HfWSn (I4/mmm)

This crystal was built from HfNbSn (I4/mmm) by replacing Nb by W.

How was it computed?
The geometry is from r2SCAN (our DFT code, 500 eV cutoff) under symmetry constraints. Values from the hybrid HSE06 (our DFT code) and PBEsol (our DFT code) follow a separate relaxation.

Computing times, on virtual CPUs of a shared AMD EPYC server
Method | k-points | One run
r2SCAN (our DFT code) | 9×9×9 | 58 s on 1 CPU
r2SCAN (GPAW) | 9×9×9 | not given
PBEsol (our DFT code) | 9×9×9 | 40 s on 1 CPU
r2SCAN+SOC (our DFT code) | 9×9×9 | 84 s on 2 CPUs
HSE06 (our DFT code) | 7×7×7 | 57 s on 6 CPUs
One run is the wall time to compute the 6-atom cell from scratch, at fixed geometry with those k-points, plus any analysis of its bands, orbitals and charges, which differs between methods.

A machine-learned potential finds that this structure, once disturbed, distorts and gains at least 7 meV per atom. HSE06 tends to make a metal's bands too wide and its moments too large, so a GGA is often nearer to measurement. The density of states is a broadened average over interpolated bands, and can be 20% or more from the value at the Fermi level itself.

What does the calculation predict?
Formation energy (eV/atom): r2SCAN gives −0.061, HSE06 gives −0.067, PBEsol gives −0.088
Volume per atom (Å³): r2SCAN gives 20.17, HSE06 gives 20.08, PBEsol gives 19.73
Density of states at E_F (states/eV per atom): r2SCAN gives 0.44, HSE06 gives 0.29, PBEsol gives 0.53
Highest phonon at Γ (cm⁻¹): r2SCAN gives 206, HSE06 gives 212, PBEsol gives 208

It has no band gap in r2SCAN, and the states at the Fermi level are mainly W d and Hf d. It has none in HSE06 either. BLYP in the program VASP disagrees on the volume per atom, giving 22.03 Å³. Local-orbital rev-vdW-DF2 in the program CP2K disagrees on the formation energy, giving 0.071 eV/atom.

What is known of its stability?
At 0 K, r2SCAN finds no imaginary vibration at the zone centre, though PBEsol finds almost no stiffness against one strain.

Where are the atoms?
The crystal is tetragonal (I4/mmm). Its primitive cell in JSON:
{"lattice_angstrom": [[0.0, -4.1099, 0.0], [-4.1099, 0.0, 0.0], [2.0549, -2.0549, -7.1655]], "species": ["W", "W", "Sn", "Sn", "Hf", "Hf"], "fractional": [[0.5, 0.0, 0.0], [0.0, 0.5, 0.0], [0.3591, 0.6409, 0.2817], [0.6409, 0.3591, 0.7183], [0.1521, 0.8479, 0.6959], [0.8479, 0.1521, 0.3041]]}